Relaxed structures: BeCdSeTe

Biaxial strain was applied to BeCdSeTe in the (100) plane. Positive strain is tensile. Indices refer to the conventional cell of the ordered crystal (Pmm2). The atoms and the rest of the lattice relaxed, so that the only stress is the imposed one.

BeCdSeTe (Pmm2), relaxed in HSE06 (our DFT code):
{"group": "Pmm2", "cell": {"a": 4.044, "b": 4.132, "c": 6.06}, "sites": [["Be", "1b", 0, 0.5, 0.266], ["Cd", "1c", 0.5, 0, 0.7301], ["Se", "1d", 0.5, 0.5, 0.4576], ["Te", "1a", 0, 0, 0.0463]]}

BeCdSeTe (Pmm2), relaxed in optPBE-vdW (VASP):
{"group": "Pmm2", "cell": {"a": 4.086, "b": 4.174, "c": 6.148}, "sites": [["Be", "1b", 0, 0.5, 0.2659], ["Cd", "1c", 0.5, 0, 0.7308], ["Se", "1d", 0.5, 0.5, 0.4562], ["Te", "1a", 0, 0, 0.0471]]}

BeCdSeTe (Pmm2), relaxed in r2SCAN+D3(BJ) (our DFT code):
{"group": "Pmm2", "cell": {"a": 4.027, "b": 4.113, "c": 6.036}, "sites": [["Be", "1b", 0, 0.5, 0.2666], ["Cd", "1c", 0.5, 0, 0.7299], ["Se", "1d", 0.5, 0.5, 0.458], ["Te", "1a", 0, 0, 0.0456]]}

BeCdSeTe (Pmm2), relaxed in HISS (our DFT code):
{"group": "Pmm2", "cell": {"a": 4.037, "b": 4.119, "c": 6.03}, "sites": [["Be", "1b", 0, 0.5, 0.2662], ["Cd", "1c", 0.5, 0, 0.73], ["Se", "1d", 0.5, 0.5, 0.4588], ["Te", "1a", 0, 0, 0.045]]}

BeCdSeTe (Pmm2), +0.5% biaxial strain in the (100) plane, relaxed in HSE06 (our DFT code):
{"group": "Pmm2", "cell": {"a": 4.029, "b": 4.151, "c": 6.092}, "sites": [["Be", "1b", 0, 0.5, 0.2656], ["Cd", "1c", 0.5, 0, 0.7294], ["Se", "1d", 0.5, 0.5, 0.4583], ["Te", "1a", 0, 0, 0.0466]]}

BeCdSeTe (Pmm2), +0.5% biaxial strain in the (100) plane, relaxed in PBEsol (our DFT code):
{"group": "Pmm2", "cell": {"a": 4.003, "b": 4.126, "c": 6.026}, "sites": [["Be", "1b", 0, 0.5, 0.2662], ["Cd", "1c", 0.5, 0, 0.729], ["Se", "1d", 0.5, 0.5, 0.4585], ["Te", "1a", 0, 0, 0.0464]]}

BeCdSeTe (Pmm2), +0.5% biaxial strain in the (100) plane, relaxed in r2SCAN (our DFT code):
{"group": "Pmm2", "cell": {"a": 4.038, "b": 4.163, "c": 6.091}, "sites": [["Be", "1b", 0, 0.5, 0.266], ["Cd", "1c", 0.5, 0, 0.7292], ["Se", "1d", 0.5, 0.5, 0.4591], ["Te", "1a", 0, 0, 0.0458]]}

BeCdSeTe (Pmm2), +0.5% biaxial strain in the (100) plane, relaxed in optPBE-vdW (VASP):
{"group": "Pmm2", "cell": {"a": 4.071, "b": 4.197, "c": 6.176}, "sites": [["Be", "1b", 0, 0.5, 0.2655], ["Cd", "1c", 0.5, 0, 0.73], ["Se", "1d", 0.5, 0.5, 0.4569], ["Te", "1a", 0, 0, 0.0476]]}

BeCdSeTe (Pmm2), +0.5% biaxial strain in the (100) plane, relaxed in r2SCAN+D3(BJ) (our DFT code):
{"group": "Pmm2", "cell": {"a": 4.012, "b": 4.135, "c": 6.065}, "sites": [["Be", "1b", 0, 0.5, 0.2662], ["Cd", "1c", 0.5, 0, 0.7291], ["Se", "1d", 0.5, 0.5, 0.4588], ["Te", "1a", 0, 0, 0.046]]}

BeCdSeTe (Pmm2), +0.5% biaxial strain in the (100) plane, relaxed in HISS (our DFT code):
{"group": "Pmm2", "cell": {"a": 4.022, "b": 4.142, "c": 6.058}, "sites": [["Be", "1b", 0, 0.5, 0.2658], ["Cd", "1c", 0.5, 0, 0.7292], ["Se", "1d", 0.5, 0.5, 0.4595], ["Te", "1a", 0, 0, 0.0454]]}

BeCdSeTe (Pmm2), +1% biaxial strain in the (100) plane, relaxed in HSE06 (our DFT code):
{"group": "Pmm2", "cell": {"a": 4.015, "b": 4.171, "c": 6.123}, "sites": [["Be", "1b", 0, 0.5, 0.2653], ["Cd", "1c", 0.5, 0, 0.7287], ["Se", "1d", 0.5, 0.5, 0.459], ["Te", "1a", 0, 0, 0.047]]}

BeCdSeTe (Pmm2), +1% biaxial strain in the (100) plane, relaxed in PBEsol (our DFT code):
{"group": "Pmm2", "cell": {"a": 3.988, "b": 4.146, "c": 6.055}, "sites": [["Be", "1b", 0, 0.5, 0.2657], ["Cd", "1c", 0.5, 0, 0.7283], ["Se", "1d", 0.5, 0.5, 0.4592], ["Te", "1a", 0, 0, 0.0468]]}

BeCdSeTe (Pmm2), +1% biaxial strain in the (100) plane, relaxed in r2SCAN (our DFT code):
{"group": "Pmm2", "cell": {"a": 4.024, "b": 4.183, "c": 6.122}, "sites": [["Be", "1b", 0, 0.5, 0.2657], ["Cd", "1c", 0.5, 0, 0.7285], ["Se", "1d", 0.5, 0.5, 0.4598], ["Te", "1a", 0, 0, 0.0461]]}

BeCdSeTe (Pmm2), +1% biaxial strain in the (100) plane, relaxed in optPBE-vdW (VASP):
{"group": "Pmm2", "cell": {"a": 4.057, "b": 4.218, "c": 6.207}, "sites": [["Be", "1b", 0, 0.5, 0.2652], ["Cd", "1c", 0.5, 0, 0.7293], ["Se", "1d", 0.5, 0.5, 0.4575], ["Te", "1a", 0, 0, 0.048]]}

BeCdSeTe (Pmm2), +1% biaxial strain in the (100) plane, relaxed in r2SCAN+D3(BJ) (our DFT code):
{"group": "Pmm2", "cell": {"a": 3.998, "b": 4.155, "c": 6.095}, "sites": [["Be", "1b", 0, 0.5, 0.2658], ["Cd", "1c", 0.5, 0, 0.7284], ["Se", "1d", 0.5, 0.5, 0.4595], ["Te", "1a", 0, 0, 0.0464]]}

BeCdSeTe (Pmm2), +1% biaxial strain in the (100) plane, relaxed in HISS (our DFT code):
{"group": "Pmm2", "cell": {"a": 4.008, "b": 4.162, "c": 6.088}, "sites": [["Be", "1b", 0, 0.5, 0.2655], ["Cd", "1c", 0.5, 0, 0.7285], ["Se", "1d", 0.5, 0.5, 0.4602], ["Te", "1a", 0, 0, 0.0457]]}

BeCdSeTe (Pmm2), +1.5% biaxial strain in the (100) plane, relaxed in HSE06 (our DFT code):
{"group": "Pmm2", "cell": {"a": 4.002, "b": 4.192, "c": 6.153}, "sites": [["Be", "1b", 0, 0.5, 0.265], ["Cd", "1c", 0.5, 0, 0.7281], ["Se", "1d", 0.5, 0.5, 0.4596], ["Te", "1a", 0, 0, 0.0473]]}

BeCdSeTe (Pmm2), +1.5% biaxial strain in the (100) plane, relaxed in PBEsol (our DFT code):
{"group": "Pmm2", "cell": {"a": 3.974, "b": 4.167, "c": 6.085}, "sites": [["Be", "1b", 0, 0.5, 0.2653], ["Cd", "1c", 0.5, 0, 0.7276], ["Se", "1d", 0.5, 0.5, 0.4599], ["Te", "1a", 0, 0, 0.0472]]}

BeCdSeTe (Pmm2), +1.5% biaxial strain in the (100) plane, relaxed in r2SCAN (our DFT code):
{"group": "Pmm2", "cell": {"a": 4.011, "b": 4.204, "c": 6.152}, "sites": [["Be", "1b", 0, 0.5, 0.2654], ["Cd", "1c", 0.5, 0, 0.7278], ["Se", "1d", 0.5, 0.5, 0.4604], ["Te", "1a", 0, 0, 0.0464]]}

BeCdSeTe (Pmm2), +1.5% biaxial strain in the (100) plane, relaxed in LDA (VASP):
{"group": "Pmm2", "cell": {"a": 3.946, "b": 4.136, "c": 6.031}, "sites": [["Be", "1b", 0, 0.5, 0.2656], ["Cd", "1c", 0.5, 0, 0.7275], ["Se", "1d", 0.5, 0.5, 0.4601], ["Te", "1a", 0, 0, 0.0467]]}

BeCdSeTe (Pmm2), +1.5% biaxial strain in the (100) plane, relaxed in optPBE-vdW (VASP):
{"group": "Pmm2", "cell": {"a": 4.043, "b": 4.239, "c": 6.238}, "sites": [["Be", "1b", 0, 0.5, 0.2649], ["Cd", "1c", 0.5, 0, 0.7287], ["Se", "1d", 0.5, 0.5, 0.4581], ["Te", "1a", 0, 0, 0.0483]]}

BeCdSeTe (Pmm2), +1.5% biaxial strain in the (100) plane, relaxed in r2SCAN+D3(BJ) (our DFT code):
{"group": "Pmm2", "cell": {"a": 3.984, "b": 4.176, "c": 6.125}, "sites": [["Be", "1b", 0, 0.5, 0.2654], ["Cd", "1c", 0.5, 0, 0.7277], ["Se", "1d", 0.5, 0.5, 0.4602], ["Te", "1a", 0, 0, 0.0467]]}

BeCdSeTe (Pmm2), +1.5% biaxial strain in the (100) plane, relaxed in HISS (our DFT code):
{"group": "Pmm2", "cell": {"a": 3.995, "b": 4.183, "c": 6.118}, "sites": [["Be", "1b", 0, 0.5, 0.2652], ["Cd", "1c", 0.5, 0, 0.7279], ["Se", "1d", 0.5, 0.5, 0.4608], ["Te", "1a", 0, 0, 0.046]]}

BeCdSeTe (Pmm2), +1.5% biaxial strain in the (100) plane, other dimensions held, relaxed in HSE06 (our DFT code):
{"group": "Pmm2", "cell": {"a": 4.045, "b": 4.192, "c": 6.153}, "sites": [["Be", "1b", 0, 0.5, 0.2652], ["Cd", "1c", 0.5, 0, 0.7291], ["Se", "1d", 0.5, 0.5, 0.4591], ["Te", "1a", 0, 0, 0.0465]]}

BeCdSeTe (Pmm2), +1.5% biaxial strain in the (100) plane, other dimensions held, relaxed in PBEsol (our DFT code):
{"group": "Pmm2", "cell": {"a": 4.02, "b": 4.167, "c": 6.085}, "sites": [["Be", "1b", 0, 0.5, 0.2657], ["Cd", "1c", 0.5, 0, 0.7287], ["Se", "1d", 0.5, 0.5, 0.4594], ["Te", "1a", 0, 0, 0.0462]]}

BeCdSeTe (Pmm2), +1.5% biaxial strain in the (100) plane, other dimensions held, relaxed in r2SCAN (our DFT code):
{"group": "Pmm2", "cell": {"a": 4.052, "b": 4.204, "c": 6.152}, "sites": [["Be", "1b", 0, 0.5, 0.2656], ["Cd", "1c", 0.5, 0, 0.7288], ["Se", "1d", 0.5, 0.5, 0.4599], ["Te", "1a", 0, 0, 0.0456]]}

BeCdSeTe (Pmm2), +1.5% biaxial strain in the (100) plane, other dimensions held, relaxed in optPBE-vdW (VASP):
{"group": "Pmm2", "cell": {"a": 4.084, "b": 4.239, "c": 6.238}, "sites": [["Be", "1b", 0, 0.5, 0.2652], ["Cd", "1c", 0.5, 0, 0.7296], ["Se", "1d", 0.5, 0.5, 0.4576], ["Te", "1a", 0, 0, 0.0476]]}

BeCdSeTe (Pmm2), +1.5% biaxial strain in the (100) plane, other dimensions held, relaxed in r2SCAN+D3(BJ) (our DFT code):
{"group": "Pmm2", "cell": {"a": 4.026, "b": 4.176, "c": 6.125}, "sites": [["Be", "1b", 0, 0.5, 0.2657], ["Cd", "1c", 0.5, 0, 0.7287], ["Se", "1d", 0.5, 0.5, 0.4597], ["Te", "1a", 0, 0, 0.0459]]}

BeCdSeTe (Pmm2), +1.5% biaxial strain in the (100) plane, other dimensions held, relaxed in HISS (our DFT code):
{"group": "Pmm2", "cell": {"a": 4.037, "b": 4.183, "c": 6.118}, "sites": [["Be", "1b", 0, 0.5, 0.2654], ["Cd", "1c", 0.5, 0, 0.7289], ["Se", "1d", 0.5, 0.5, 0.4604], ["Te", "1a", 0, 0, 0.0452]]}
